Relaxed structures: MoNiP

One point defect at a time was put into MoNiP: P vacancy (3-fold site); Mo vacancy; P-on-Mo antisite. The perfect cell has 27 atoms. Its lattice was held, and the atoms relaxed.

MoNiP (P-62m), relaxed in PBEsol:
{"group": "P-62m", "cell": {"a": 5.793, "c": 3.708}, "sites": [["Mo", "3f", 0, 0.4148, 0], ["Ni", "3g", 0, 0.7497, 0.5], ["P", "1a", 0, 0, 0], ["P", "2d", "1/3", "2/3", 0.5]]}

A neutral P vacancy (3-fold site) in MoNiP (P-62m), 27-atom cell, relaxed in PBEsol:
{"group": "R3", "cell": {"a": 10.035, "c": 11.125}, "sites": [["Mo", "9b", 0.0551, 0.8662, 0.8398], ["Mo", "9b", 0.0563, 0.8618, 0.4993], ["Mo", "9b", 0.0577, 0.8662, 0.1612], ["Ni", "9b", 0.1655, 0.4167, 0.668], ["Ni", "9b", 0.1672, 0.4177, 0.9975], ["Ni", "9b", 0.1701, 0.4164, 0.3343], ["P", "3a", 0, 0, 0.3315], ["P", "3a", 0, 0, 0.6679], ["P", "9b", 0.0022, 0.3347, 0.5], ["P", "9b", 0.004, 0.6677, 0.6668]]}

A neutral Mo vacancy in MoNiP (P-62m), 27-atom cell, relaxed in PBEsol:
26
Lattice="5.7935 0 3.7084 -2.8967 5.0173 3.7084 -2.8967 -5.0173 3.7084" pbc="T T T"
P -0.003 0.006 1.838
Ni -0.732 1.269 3.647
Ni -0.724 -1.264 3.695
Ni 1.457 -0.005 3.695
P -2.921 -1.68 3.765
P 2.916 1.69 3.765
Mo -2.367 -0.015 5.542
Mo 1.196 2.042 5.542
Mo -1.692 2.931 5.528
Mo -1.67 -2.917 5.581
Mo 1.205 -2.087 5.595
P 0.004 -0.007 5.57
Mo 3.361 -0.012 5.581
P -2.918 -1.667 7.374
Ni -0.73 -1.246 7.448
Ni -4.34 0.014 7.401
Ni 1.444 0.009 7.448
Ni -0.732 1.268 7.428
P -2.894 1.671 7.407
P 2.902 1.694 7.374
P 0 3.342 7.407
Ni 2.157 3.765 7.401
Ni 2.166 -3.752 7.456
Mo -2.389 0.013 9.272
P 0.024 -0.041 9.282
Mo 1.184 2.076 9.272

A neutral P-on-Mo antisite in MoNiP (P-62m), 27-atom cell, relaxed in PBEsol:
27
Lattice="5.7935 0 3.7084 -2.8967 5.0173 3.7084 -2.8967 -5.0173 3.7084" pbc="T T T"
P 0.008 -0.015 1.839
P -2.837 -1.708 3.715
Ni -0.678 -1.284 3.704
Ni 1.451 -0.055 3.704
Ni -0.708 1.227 3.683
P -2.867 1.59 3.743
P 2.898 1.603 3.715
P 0.056 3.278 3.743
Mo -1.681 2.912 5.528
Mo -1.651 -2.944 5.582
Mo 1.219 -2.112 5.581
Mo -2.357 -0.08 5.575
P 0.026 -0.045 5.577
Mo 3.375 -0.042 5.582
Mo 1.248 2.001 5.575
Ni -4.344 -0.036 7.353
Ni -0.727 1.26 7.38
P -2.894 1.646 7.371
P 0.021 3.329 7.371
Ni 2.203 3.744 7.353
Ni 2.162 -3.745 7.499
Ni -0.664 -1.301 7.481
Ni 1.459 -0.076 7.481
Mo -2.471 0.01 9.227
Mo 1.227 2.145 9.227
P 0.913 -1.582 9.296
P -0.182 0.315 9.281
